Relaxed structures: CoPt2Al

In CoPt2Al, one Al atom in 8 was replaced by Cd or Pb. All runs used one cell of 32 atoms, in which the atoms and the lattice relaxed.

Cd substituting for Al in CoPt2Al (P4/mmm), 1 in 8, spin-polarized, relaxed in r2SCAN:
{"group": "I4/mmm", "cell": {"a": 7.925, "c": 14.326}, "sites": [["Al", "2a", 0, 0, 0], ["Al", "4c", 0, 0.5, 0], ["Al", "4d", 0, 0.5, 0.25], ["Al", "4e", 0, 0, 0.2498], ["Cd", "2b", 0, 0, 0.5], ["Co", "8f", 0.25, 0.25, 0.25], ["Co", "8h", 0.2466, 0.2466, 0.5], ["Pt", "16n", 0, 0.2476, 0.1216], ["Pt", "16n", 0, 0.257, 0.3691]]}

Cd substituting for Al in CoPt2Al (P4/mmm), 1 in 8, spin-polarized, relaxed in PBEsol:
{"group": "I4/mmm", "cell": {"a": 7.738, "c": 14.591}, "sites": [["Al", "2a", 0, 0, 0], ["Al", "4c", 0, 0.5, 0], ["Al", "4d", 0, 0.5, 0.25], ["Al", "4e", 0, 0, 0.2495], ["Cd", "2b", 0, 0, 0.5], ["Co", "8f", 0.25, 0.25, 0.25], ["Co", "8h", 0.2494, 0.2494, 0], ["Pt", "16n", 0, 0.2484, 0.1235], ["Pt", "16n", 0, 0.255, 0.3697]]}

Pb substituting for Al in CoPt2Al (P4/mmm), 1 in 8, spin-polarized, relaxed in r2SCAN:
{"group": "I4/mmm", "cell": {"a": 7.896, "c": 14.559}, "sites": [["Al", "2a", 0, 0, 0], ["Al", "4c", 0, 0.5, 0], ["Al", "4d", 0, 0.5, 0.25], ["Al", "4e", 0, 0, 0.2483], ["Co", "8f", 0.25, 0.25, 0.25], ["Co", "8h", 0.2497, 0.2497, 0], ["Pb", "2b", 0, 0, 0.5], ["Pt", "16n", 0, 0.2474, 0.1219], ["Pt", "16n", 0, 0.2585, 0.3678]]}

Pb substituting for Al in CoPt2Al (P4/mmm), 1 in 8, spin-polarized, relaxed in PBEsol:
{"group": "I4/mmm", "cell": {"a": 7.729, "c": 14.757}, "sites": [["Al", "2a", 0, 0, 0], ["Al", "4c", 0, 0.5, 0], ["Al", "4d", 0, 0.5, 0.25], ["Al", "4e", 0, 0, 0.2477], ["Co", "8f", 0.25, 0.25, 0.25], ["Co", "8h", 0.248, 0.248, 0], ["Pb", "2b", 0, 0, 0.5], ["Pt", "16n", 0, 0.2486, 0.123], ["Pt", "16n", 0, 0.2565, 0.3675]]}
